Relaxed structures: CoPt3GeSi3

Biaxial strain was applied to CoPt3GeSi3 in the (010) plane. Positive strain is tensile. Indices refer to the conventional cell of the ordered crystal (Pm). The atoms and the rest of the lattice relaxed, so that the only stress is the imposed one.

CoPt3GeSi3 (Pm), relaxed in PBE (VASP):
{"group": "Pm", "cell": {"a": 5.508, "b": 3.567, "c": 6.005, "beta": 90.26}, "sites": [["Co", "1a", 0.0062, 0, 0.809], ["Ge", "1b", 0.8343, 0.5, 0.6005], ["Pt", "1a", 0.4947, 0, 0.7017], ["Pt", "1b", 0.0006, 0.5, 0.1826], ["Pt", "1b", 0.5001, 0.5, 0.2983], ["Si", "1a", 0.17, 0, 0.4287], ["Si", "1a", 0.6923, 0, 0.0726], ["Si", "1b", 0.3018, 0.5, 0.9066]]}

CoPt3GeSi3 (Pm), relaxed in r2SCAN+rVV10 (VASP):
{"group": "Pm", "cell": {"a": 5.454, "b": 3.54, "c": 5.954, "beta": 90.27}, "sites": [["Co", "1a", 0.0052, 0, 0.8073], ["Ge", "1b", 0.8352, 0.5, 0.5997], ["Pt", "1a", 0.4951, 0, 0.702], ["Pt", "1b", 0.0003, 0.5, 0.182], ["Pt", "1b", 0.5002, 0.5, 0.2996], ["Si", "1a", 0.1689, 0, 0.4294], ["Si", "1a", 0.692, 0, 0.0725], ["Si", "1b", 0.303, 0.5, 0.9075]]}

CoPt3GeSi3 (Pm), relaxed in vdW-DF-cx (SIESTA):
{"group": "Pm", "cell": {"a": 5.502, "b": 3.552, "c": 5.972, "beta": 90.23}, "sites": [["Co", "1a", 0.009, 0, 0.8101], ["Ge", "1b", 0.8355, 0.5, 0.603], ["Pt", "1a", 0.4975, 0, 0.6991], ["Pt", "1b", 0.4974, 0.5, 0.3009], ["Pt", "1b", 0.998, 0.5, 0.181], ["Si", "1a", 0.1696, 0, 0.4277], ["Si", "1a", 0.6913, 0, 0.073], ["Si", "1b", 0.3017, 0.5, 0.9052]]}

CoPt3GeSi3 (Pm), -2% biaxial strain in the (010) plane, relaxed in PBE (VASP):
{"group": "Pm", "cell": {"a": 5.398, "b": 3.653, "c": 5.885, "beta": 90.26}, "sites": [["Co", "1a", 0.0073, 0, 0.8087], ["Ge", "1b", 0.8365, 0.5, 0.6064], ["Pt", "1a", 0.4975, 0, 0.7006], ["Pt", "1b", 0.4981, 0.5, 0.2998], ["Pt", "1b", 0.9986, 0.5, 0.1818], ["Si", "1a", 0.1671, 0, 0.4239], ["Si", "1a", 0.6909, 0, 0.0781], ["Si", "1b", 0.3041, 0.5, 0.9008]]}

CoPt3GeSi3 (Pm), -2% biaxial strain in the (010) plane, relaxed in r2SCAN+rVV10 (VASP):
{"group": "Pm", "cell": {"a": 5.346, "b": 3.623, "c": 5.835, "beta": 90.27}, "sites": [["Co", "1a", 0.0064, 0, 0.8071], ["Ge", "1b", 0.8377, 0.5, 0.6055], ["Pt", "1a", 0.4977, 0, 0.701], ["Pt", "1b", 0.4982, 0.5, 0.301], ["Pt", "1b", 0.9983, 0.5, 0.1813], ["Si", "1a", 0.1661, 0, 0.4247], ["Si", "1a", 0.6907, 0, 0.0778], ["Si", "1b", 0.3049, 0.5, 0.9017]]}

CoPt3GeSi3 (Pm), -2% biaxial strain in the (010) plane, relaxed in vdW-DF-cx (SIESTA):
{"group": "Pm", "cell": {"a": 5.393, "b": 3.646, "c": 5.852, "beta": 90.23}, "sites": [["Co", "1a", 0.0096, 0, 0.8097], ["Ge", "1b", 0.8373, 0.5, 0.6094], ["Pt", "1a", 0.5001, 0, 0.698], ["Pt", "1b", 0.496, 0.5, 0.3025], ["Pt", "1b", 0.9965, 0.5, 0.1802], ["Si", "1a", 0.1663, 0, 0.4224], ["Si", "1a", 0.6899, 0, 0.0792], ["Si", "1b", 0.3044, 0.5, 0.8987]]}

CoPt3GeSi3 (Pm), -1% biaxial strain in the (010) plane, relaxed in PBE (VASP):
{"group": "Pm", "cell": {"a": 5.453, "b": 3.61, "c": 5.945, "beta": 90.26}, "sites": [["Co", "1a", 0.0067, 0, 0.8088], ["Ge", "1b", 0.8354, 0.5, 0.6033], ["Pt", "1a", 0.4961, 0, 0.7011], ["Pt", "1b", 0.4992, 0.5, 0.2992], ["Pt", "1b", 0.9996, 0.5, 0.1822], ["Si", "1a", 0.1686, 0, 0.4263], ["Si", "1a", 0.6915, 0, 0.0752], ["Si", "1b", 0.303, 0.5, 0.9038]]}

CoPt3GeSi3 (Pm), -1% biaxial strain in the (010) plane, relaxed in r2SCAN+rVV10 (VASP):
{"group": "Pm", "cell": {"a": 5.401, "b": 3.582, "c": 5.894, "beta": 90.27}, "sites": [["Co", "1a", 0.0058, 0, 0.8072], ["Ge", "1b", 0.8364, 0.5, 0.6025], ["Pt", "1a", 0.4964, 0, 0.7015], ["Pt", "1b", 0.4993, 0.5, 0.3003], ["Pt", "1b", 0.9994, 0.5, 0.1817], ["Si", "1a", 0.1675, 0, 0.4271], ["Si", "1a", 0.6913, 0, 0.0751], ["Si", "1b", 0.304, 0.5, 0.9047]]}

CoPt3GeSi3 (Pm), -1% biaxial strain in the (010) plane, relaxed in vdW-DF-cx (SIESTA):
{"group": "Pm", "cell": {"a": 5.448, "b": 3.598, "c": 5.912, "beta": 90.23}, "sites": [["Co", "1a", 0.0093, 0, 0.8099], ["Ge", "1b", 0.8361, 0.5, 0.6062], ["Pt", "1a", 0.4987, 0, 0.6984], ["Pt", "1b", 0.4968, 0.5, 0.3018], ["Pt", "1b", 0.9973, 0.5, 0.1806], ["Si", "1a", 0.168, 0, 0.4251], ["Si", "1a", 0.6907, 0, 0.076], ["Si", "1b", 0.3031, 0.5, 0.9021]]}

CoPt3GeSi3 (Pm), +1% biaxial strain in the (010) plane, relaxed in PBE (VASP):
{"group": "Pm", "cell": {"a": 5.563, "b": 3.526, "c": 6.065, "beta": 90.26}, "sites": [["Co", "1a", 0.0057, 0, 0.8093], ["Ge", "1b", 0.8332, 0.5, 0.5978], ["Pt", "1a", 0.4933, 0, 0.7024], ["Pt", "1b", 0.0016, 0.5, 0.183], ["Pt", "1b", 0.5012, 0.5, 0.2974], ["Si", "1a", 0.1714, 0, 0.4307], ["Si", "1a", 0.693, 0, 0.0701], ["Si", "1b", 0.3005, 0.5, 0.9092]]}

CoPt3GeSi3 (Pm), +1% biaxial strain in the (010) plane, relaxed in r2SCAN+rVV10 (VASP):
{"group": "Pm", "cell": {"a": 5.51, "b": 3.5, "c": 6.013, "beta": 90.27}, "sites": [["Co", "1a", 0.0046, 0, 0.8076], ["Ge", "1b", 0.8343, 0.5, 0.597], ["Pt", "1a", 0.4936, 0, 0.7026], ["Pt", "1b", 0.0014, 0.5, 0.1822], ["Pt", "1b", 0.5012, 0.5, 0.2989], ["Si", "1a", 0.1703, 0, 0.4314], ["Si", "1a", 0.6927, 0, 0.0701], ["Si", "1b", 0.3019, 0.5, 0.9101]]}

CoPt3GeSi3 (Pm), +1% biaxial strain in the (010) plane, relaxed in vdW-DF-cx (SIESTA):
{"group": "Pm", "cell": {"a": 5.558, "b": 3.508, "c": 6.032, "beta": 90.23}, "sites": [["Co", "1a", 0.0086, 0, 0.8105], ["Ge", "1b", 0.8345, 0.5, 0.6], ["Pt", "1a", 0.4963, 0, 0.6998], ["Pt", "1b", 0.4982, 0.5, 0.2999], ["Pt", "1b", 0.9987, 0.5, 0.1816], ["Si", "1a", 0.1713, 0, 0.43], ["Si", "1a", 0.6922, 0, 0.0703], ["Si", "1b", 0.3002, 0.5, 0.9079]]}

CoPt3GeSi3 (Pm), +2% biaxial strain in the (010) plane, relaxed in PBE (VASP):
{"group": "Pm", "cell": {"a": 5.618, "b": 3.486, "c": 6.125, "beta": 90.26}, "sites": [["Co", "1a", 0.0052, 0, 0.8095], ["Ge", "1b", 0.8321, 0.5, 0.5954], ["Pt", "1a", 0.4918, 0, 0.7031], ["Pt", "1b", 0.0027, 0.5, 0.1835], ["Pt", "1b", 0.5023, 0.5, 0.2965], ["Si", "1a", 0.1728, 0, 0.4326], ["Si", "1a", 0.6937, 0, 0.0678], ["Si", "1b", 0.2993, 0.5, 0.9117]]}

CoPt3GeSi3 (Pm), +2% biaxial strain in the (010) plane, relaxed in r2SCAN+rVV10 (VASP):
{"group": "Pm", "cell": {"a": 5.564, "b": 3.462, "c": 6.073, "beta": 90.27}, "sites": [["Co", "1a", 0.004, 0, 0.8077], ["Ge", "1b", 0.8332, 0.5, 0.5947], ["Pt", "1a", 0.4922, 0, 0.7033], ["Pt", "1b", 0.0024, 0.5, 0.1826], ["Pt", "1b", 0.5023, 0.5, 0.298], ["Si", "1a", 0.1717, 0, 0.4332], ["Si", "1a", 0.6935, 0, 0.0679], ["Si", "1b", 0.3007, 0.5, 0.9125]]}

CoPt3GeSi3 (Pm), +2% biaxial strain in the (010) plane, relaxed in vdW-DF-cx (SIESTA):
{"group": "Pm", "cell": {"a": 5.613, "b": 3.463, "c": 6.091, "beta": 90.23}, "sites": [["Co", "1a", 0.0082, 0, 0.8107], ["Ge", "1b", 0.8336, 0.5, 0.597], ["Pt", "1a", 0.4949, 0, 0.7007], ["Pt", "1b", 0.499, 0.5, 0.2992], ["Pt", "1b", 0.9996, 0.5, 0.1821], ["Si", "1a", 0.1731, 0, 0.432], ["Si", "1a", 0.6929, 0, 0.0677], ["Si", "1b", 0.2988, 0.5, 0.9107]]}

CoPt3GeSi3 (Pm), +2% biaxial strain in the (010) plane, other dimensions held, relaxed in PBE (VASP):
{"group": "Pm", "cell": {"a": 5.618, "b": 3.567, "c": 6.125, "beta": 90.26}, "sites": [["Co", "1a", 0.0032, 0, 0.8086], ["Ge", "1b", 0.8307, 0.5, 0.5981], ["Pt", "1a", 0.4901, 0, 0.7042], ["Pt", "1b", 0.0045, 0.5, 0.1839], ["Pt", "1b", 0.5043, 0.5, 0.2955], ["Si", "1a", 0.1728, 0, 0.4299], ["Si", "1a", 0.695, 0, 0.0707], ["Si", "1b", 0.2993, 0.5, 0.909]]}

CoPt3GeSi3 (Pm), +2% biaxial strain in the (010) plane, other dimensions held, relaxed in r2SCAN+rVV10 (VASP):
{"group": "Pm", "cell": {"a": 5.564, "b": 3.539, "c": 6.073, "beta": 90.27}, "sites": [["Co", "1a", 0.002, 0, 0.8066], ["Ge", "1b", 0.8319, 0.5, 0.5971], ["Pt", "1a", 0.4905, 0, 0.7044], ["Pt", "1b", 0.0041, 0.5, 0.183], ["Pt", "1b", 0.5041, 0.5, 0.2972], ["Si", "1a", 0.1715, 0, 0.4308], ["Si", "1a", 0.6947, 0, 0.0706], ["Si", "1b", 0.3011, 0.5, 0.9102]]}

CoPt3GeSi3 (Pm), +2% biaxial strain in the (010) plane, other dimensions held, relaxed in vdW-DF-cx (SIESTA):
{"group": "Pm", "cell": {"a": 5.613, "b": 3.552, "c": 6.091, "beta": 90.23}, "sites": [["Co", "1a", 0.0063, 0, 0.81], ["Ge", "1b", 0.8317, 0.5, 0.6003], ["Pt", "1a", 0.4931, 0, 0.7013], ["Pt", "1b", 0.0016, 0.5, 0.1824], ["Pt", "1b", 0.5011, 0.5, 0.2989], ["Si", "1a", 0.173, 0, 0.4285], ["Si", "1a", 0.694, 0, 0.071], ["Si", "1b", 0.299, 0.5, 0.9076]]}
